Crystal record: Cs3LiF4 (Pm-3m)

This crystal was modelled from LiF (Fm-3m) by replacing 75% of the Li by Cs in an ordered pattern.

Method
Structure relaxed by PBEsol in the program VASP. Also run on that structure: the hybrid HSE06@PBE (GPAW) and r2SCAN+D4 (VASP). Relaxed separately: the machine-learned potential PET-OMAD-S.

Computing times, on virtual CPUs of a shared server
Method | k-points | One run
PBEsol (VASP) | 7×7×7 | not given
r2SCAN+D4 (VASP) | 7×7×7 | not given
HSE06@PBE (GPAW) | 4×4×4 | 1.7 min on 4 CPUs
PET-OMAD-S | n/a | under 1 s on 1 CPU
One run is the wall time to compute the 8-atom cell from scratch, at fixed geometry with those k-points, plus any analysis of its bands, orbitals and charges, which differs between methods.

A machine-learned potential finds that this structure, once disturbed, distorts and gains at least 214 meV per atom.

Structure
data_Cs3LiF4
_symmetry_space_group_name_H-M 'Pm-3m'
_symmetry_Int_Tables_number 221
_cell_length_a 5.768
_cell_length_b 5.768
_cell_length_c 5.768
_cell_angle_alpha 90
_cell_angle_beta 90
_cell_angle_gamma 90
loop_
_atom_site_label
_atom_site_fract_x
_atom_site_fract_y
_atom_site_fract_z
Cs1 0 0 0.5
Li1 0.5 0.5 0.5
F1 0 0.5 0.5
F2 0 0 0

Cs has 6 F at 2.88 Å; Li has 6 F at 2.88 Å.

Properties
Property | Method and value
Band gap (eV) | PBEsol gives 4.27, HSE06@PBE gives 6.19, r2SCAN+D4 gives 4.98
Formation energy (eV/atom) | PBEsol gives −2.481
Volume per atom (Å³) | PBEsol gives 23.99, PET-OMAD-S gives 23.83
Bulk modulus (GPa) | PBEsol gives 28, PET-OMAD-S gives 26
Harmonic-mean electron mass (m_e) | PBEsol gives 0.551
Long-wavelength refractive index | PBEsol gives 1.53
Shear modulus (GPa) | PBEsol gives 12, PET-OMAD-S gives 13
Debye temperature from elasticity (K) | PBEsol gives 197, PET-OMAD-S gives 201

In PBEsol the gap is direct in this ordered cell; the valence edge is mainly F p; the conduction edge is mainly Li s and Cs s.

Stability
At 0 K, PBEsol finds it unstable, with imaginary vibration at the zone centre (down to 263i cm⁻¹).